Relaxed structures: NiAl

In NiAl, one Al atom in 16 was replaced by Zn, Ga or Sn. All runs used one cell of 32 atoms, in which the atoms and the lattice relaxed.

Zn substituting for Al in NiAl (Pm-3m), 1 in 16, relaxed in PBEsol (VASP):
{"group": "Fm-3m", "cell": {"a": 11.448}, "sites": [["Al", "4a", 0, 0, 0], ["Al", "8c", 0.25, 0.25, 0.25], ["Al", "24d", 0, 0.25, 0.25], ["Al", "24e", 0, 0, 0.2511], ["Ni", "32f", 0.1248, 0.1248, 0.1248], ["Ni", "32f", 0.126, 0.126, 0.374], ["Zn", "4b", 0, 0, 0.5]]}

Ga substituting for Al in NiAl (Pm-3m), 1 in 16, relaxed in PBEsol (VASP):
{"group": "Fm-3m", "cell": {"a": 11.452}, "sites": [["Al", "4a", 0, 0, 0], ["Al", "8c", 0.25, 0.25, 0.25], ["Al", "24d", 0, 0.25, 0.25], ["Al", "24e", 0, 0, 0.2494], ["Ga", "4b", 0, 0, 0.5], ["Ni", "32f", 0.125, 0.125, 0.125], ["Ni", "32f", 0.1251, 0.1251, 0.3749]]}

Sn substituting for Al in NiAl (Pm-3m), 1 in 16, relaxed in PBEsol (VASP):
{"group": "Fm-3m", "cell": {"a": 11.521}, "sites": [["Al", "4a", 0, 0, 0], ["Al", "8c", 0.25, 0.25, 0.25], ["Al", "24d", 0, 0.25, 0.25], ["Al", "24e", 0, 0, 0.2465], ["Ni", "32f", 0.125, 0.125, 0.125], ["Ni", "32f", 0.1281, 0.1281, 0.3719], ["Sn", "4b", 0, 0, 0.5]]}
